Relaxed structures: LiC

The crystal structure of LiC was changed from Immm to rocksalt, wurtzite, WC type or zinc blende. The composition was held, and the atoms and the lattice relaxed within each structure's symmetry.

LiC (Fm-3m), unstable to distortion according to a learned potential, relaxed in PBEsol (VASP):
{"group": "Fm-3m", "cell": {"a": 4.204}, "sites": [["C", "4b", 0, 0, 0.5], ["Li", "4a", 0, 0, 0]]}

LiC (P63/mmc), unstable to distortion according to a learned potential, relaxed in PBEsol (VASP):
{"group": "P6_3/mmc", "cell": {"a": 3.593, "c": 3.92}, "sites": [["C", "2c", "1/3", "2/3", 0.25], ["Li", "2d", "1/3", "2/3", 0.75]]}

LiC (P-6m2), unstable to distortion according to a learned potential, relaxed in PBEsol (VASP):
{"group": "P-6m2", "cell": {"a": 2.306, "c": 3.393}, "sites": [["C", "1d", "1/3", "2/3", 0.5], ["Li", "1a", 0, 0, 0]]}

LiC (F-43m), unstable to distortion according to a learned potential, relaxed in PBEsol (VASP):
{"group": "F-43m", "cell": {"a": 4.677}, "sites": [["C", "4d", 0.25, 0.25, 0.75], ["Li", "4a", 0, 0, 0]]}
